Relaxed structures: MgZn2S3

Films of MgZn2S3 with (010) faces were cut to different thicknesses. Each has the bulk's composition, and bare surfaces. Indices refer to the conventional cell of the ordered crystal (Imm2). On the cubic axes of the simpler crystal in which Mg and Zn aren't told apart, (010) is of the type {110}. The in-plane lattice was held at the bulk's, and all atoms relaxed.

MgZn2S3 (Imm2), relaxed in HSE06 (VASP):
{"group": "Imm2", "cell": {"a": 3.887, "b": 11.676, "c": 5.51}, "sites": [["Mg", "2a", 0, 0, 0.0003], ["S", "2b", 0, 0.5, 0.2364], ["S", "4d", 0, 0.1708, 0.2579], ["Zn", "4d", 0, 0.3317, 0.0014]]}

The (010) surface of MgZn2S3 (Imm2), 5.8 Å film, relaxed in HSE06 (VASP):
6
Lattice="3.8868 0 0 0 5.5103 0 0 0 16.9845" pbc="T T F"
S 1.943 1.276 6.415
Zn 0 0.212 6.889
Mg 1.943 2.589 8.492
S 0 4.05 8.492
Zn 0 0.212 10.096
S 1.943 1.276 10.57

The (010) surface of MgZn2S3 (Imm2), 5.8 Å film, relaxed in PBEsol (VASP):
6
Lattice="3.8496 0 0 0 5.4661 0 0 0 16.9845" pbc="T T F"
S 1.925 1.261 6.396
Zn 0 0.226 6.927
Mg 1.925 2.543 8.492
S 0 4.019 8.492
Zn 0 0.226 10.058
S 1.925 1.261 10.588

The (010) surface of MgZn2S3 (Imm2), 5.8 Å film, relaxed in r2SCAN (VASP):
6
Lattice="3.8655 0 0 0 5.4868 0 0 0 16.9845" pbc="T T F"
S 1.933 1.266 6.414
Zn 0 0.218 6.909
Mg 1.933 2.571 8.492
S 0 4.033 8.492
Zn 0 0.218 10.075
S 1.933 1.266 10.571

The (010) surface of MgZn2S3 (Imm2), 11.6 Å film, relaxed in HSE06 (VASP):
12
Lattice="3.8868 0 0 0 5.5103 0 0 0 22.7723" pbc="T T F"
S 1.943 1.314 6.372
Zn 0 0.284 6.928
Mg 1.943 2.681 8.374
S 0 4.125 8.506
S 1.943 1.281 10.423
Zn 0 5.439 10.479
Zn 1.943 2.684 12.293
S 0 4.036 12.349
S 1.943 1.37 14.266
Mg 0 5.436 14.398
Zn 1.943 3.039 15.844
S 0 4.069 16.401

The (010) surface of MgZn2S3 (Imm2), 11.6 Å film, relaxed in PBEsol (VASP):
12
Lattice="3.8496 0 0 0 5.4661 0 0 0 22.7723" pbc="T T F"
S 1.925 1.295 6.376
Zn 0 0.296 6.985
Mg 1.925 2.647 8.391
S 0 4.106 8.541
S 1.925 1.261 10.442
Zn 0 5.399 10.493
Zn 1.925 2.666 12.279
S 0 3.994 12.33
S 1.925 1.372 14.232
Mg 0 5.38 14.381
Zn 1.925 3.029 15.787
S 0 4.028 16.396

The (010) surface of MgZn2S3 (Imm2), 11.6 Å film, relaxed in r2SCAN (VASP):
12
Lattice="3.8655 0 0 0 5.4868 0 0 0 22.7723" pbc="T T F"
S 1.933 1.3 6.381
Zn 0 0.287 6.958
Mg 1.933 2.668 8.382
S 0 4.115 8.525
S 1.933 1.273 10.43
Zn 0 5.418 10.49
Zn 1.933 2.675 12.282
S 0 4.016 12.342
S 1.933 1.371 14.247
Mg 0 5.411 14.39
Zn 1.933 3.03 15.814
S 0 4.043 16.391

The (010) surface of MgZn2S3 (Imm2), 17.4 Å film, relaxed in HSE06 (VASP):
18
Lattice="3.8868 0 0 0 5.5103 0 0 0 28.5602" pbc="T T F"
S 1.943 1.338 6.349
Zn 0 0.305 6.895
Mg 1.943 2.698 8.359
S 0 4.145 8.471
S 1.943 1.304 10.413
Zn 0 5.464 10.434
Zn 1.943 2.701 12.306
S 0 4.045 12.294
S 1.943 1.414 14.28
Mg 0 5.47 14.28
Zn 1.943 2.701 16.255
S 0 4.045 16.266
S 1.943 1.304 18.147
Zn 0 5.464 18.126
S 0 4.145 20.089
Mg 1.943 2.698 20.201
Zn 0 0.305 21.665
S 1.943 1.338 22.211

The (010) surface of MgZn2S3 (Imm2), 17.4 Å film, relaxed in PBEsol (VASP):
18
Lattice="3.8496 0 0 0 5.4661 0 0 0 28.5602" pbc="T T F"
S 1.925 1.327 6.379
Zn 0 0.325 6.977
Mg 1.925 2.666 8.404
S 0 4.127 8.524
S 1.925 1.28 10.458
Zn 0 5.417 10.472
Zn 1.925 2.676 12.317
S 0 3.998 12.298
S 1.925 1.423 14.28
Mg 0 5.422 14.28
Zn 1.925 2.676 16.243
S 0 3.998 16.262
S 1.925 1.28 18.102
Zn 0 5.417 18.088
S 0 4.127 20.036
Mg 1.925 2.666 20.156
Zn 0 0.325 21.583
S 1.925 1.327 22.181

The (010) surface of MgZn2S3 (Imm2), 17.4 Å film, relaxed in r2SCAN (VASP):
18
Lattice="3.8655 0 0 0 5.4868 0 0 0 28.5602" pbc="T T F"
S 1.933 1.323 6.373
Zn 0 0.307 6.94
Mg 1.933 2.682 8.382
S 0 4.132 8.503
S 1.933 1.295 10.437
Zn 0 5.443 10.456
Zn 1.933 2.692 12.311
S 0 4.025 12.298
S 1.933 1.421 14.28
Mg 0 5.449 14.28
Zn 1.933 2.692 16.249
S 0 4.025 16.262
S 1.933 1.295 18.124
Zn 0 5.443 18.105
S 0 4.132 20.057
Mg 1.933 2.682 20.178
Zn 0 0.307 21.62
S 1.933 1.323 22.187
